HfPt2Se5Te (P3m1)

HfPt2Se5Te was modelled from VPt2Se5Te (P3m1; itself made from PtSe2 by substitution) by replacing V by Hf.

Our DFT code relaxed the cell in rVV10, with our DFT code's soft PAW datasets, plane waves to 420 eV, Gaussian smearing of 0.1 eV. That geometry also served for r2SCAN-L (VASP). A copy was also relaxed with r2SCAN+rVV10 (our DFT code).

Computing times, on virtual CPUs of a shared AMD EPYC server
Method | k-points | One run
rVV10 (our DFT code) | 10×10×2 | 77 s on 1 CPU
r2SCAN+SOC (VASP) | 10×10×2 | not given
r2SCAN-L (VASP) | 10×10×2 | not given
r2SCAN+rVV10 (our DFT code) | 10×10×2 | 75 s on 1 CPU
HISS (our DFT code) | 6×6×1 | 97 s on 2 CPUs
HSE06 (our DFT code) | 10×10×2 | 2 min on 8 CPUs
One run is the wall time to compute the 9-atom cell from scratch, at fixed geometry with those k-points, plus any analysis of its bands, orbitals and charges, which differs between methods.

r2SCAN-L is an orbital-free form of r2SCAN, which takes the density's Laplacian in place of the kinetic energy density. The density of states is a broadened average over interpolated bands, and can be 20% or more from the value at the Fermi level itself. The geometry comes from the rVV10 functional, which tends to make lattice constants too large, by up to about 3%.

The crystal is trigonal (P3m1). Its primitive cell in fractional coordinates:
a, b, c = 3.835, 3.835, 17.009 Å; α, β, γ = 90°, 90°, 120°
Hf 0 0 0.9887
Se 0.6667 0.3333 0.2735
Se 0.6667 0.3333 0.5768
Se 0.3333 0.6667 0.4276
Se 0.6667 0.3333 0.8986
Se 0.3333 0.6667 0.7307
Te 0.3333 0.6667 0.0999
Pt 0 0 0.3507
Pt 0 0 0.6534

Property | Method and value
Formation energy (eV/atom) | rVV10 gives −0.565, r2SCAN+rVV10 gives −0.704
Volume per atom (Å³) | rVV10 gives 24.07, r2SCAN+rVV10 gives 23.36
Bulk modulus (GPa) | r2SCAN+rVV10 gives 39
Density of states at E_F (states/eV per atom) | rVV10 gives 0.18, r2SCAN-L gives 0.11, r2SCAN+rVV10 gives 0.10
Shear modulus (GPa) | r2SCAN+rVV10 gives 27
Highest phonon at Γ (cm⁻¹) | r2SCAN+rVV10 gives 233

It has no band gap in rVV10, and the states at the Fermi level are mainly Se p and Hf d.

At 0 K, r2SCAN+rVV10 finds no imaginary vibration at the zone centre.